Relaxed structures: Co

The outermost plane of Co on both faces of a (0001) film of Co was replaced by Fe, Cu or Pd. The film has 4 atoms in its cell. They relaxed, at the in-plane lattice that an earlier step gave it.

A (0001) film of Co, about 8 Å thick, spin-polarized, relaxed in PBEsol (VASP):
4
Lattice="2.4641 0 0 -1.2321 2.134 0 0 0 18.9411" pbc="T T F"
Co 1.232 0.711 6.543
Co 0 1.423 8.454
Co 1.232 0.711 10.487
Co 0 1.423 12.398

A (0001) film of Co, about 8 Å thick, with Fe for the outermost Co, spin-polarized, relaxed in PBEsol (VASP):
4
Lattice="2.4641 0 0 -1.2321 2.134 0 0 0 18.9057" pbc="T T F"
Fe 1.232 0.711 6.42
Co 0 1.423 8.478
Co 1.232 0.711 10.428
Fe 0 1.423 12.486

A (0001) film of Co, about 8 Å thick, with Cu for the outermost Co, spin-polarized, relaxed in PBEsol (VASP):
4
Lattice="2.4641 0 0 -1.2321 2.134 0 0 0 18.9057" pbc="T T F"
Cu 1.232 0.711 6.425
Co 0 1.423 8.503
Co 1.232 0.711 10.403
Cu 0 1.423 12.481

A (0001) film of Co, about 8 Å thick, with Pd for the outermost Co, spin-polarized, relaxed in PBEsol (VASP):
4
Lattice="2.4641 0 0 -1.2321 2.134 0 0 0 18.9057" pbc="T T F"
Pd 1.232 0.711 6.285
Co 0 1.423 8.496
Co 1.232 0.711 10.409
Pd 0 1.423 12.621
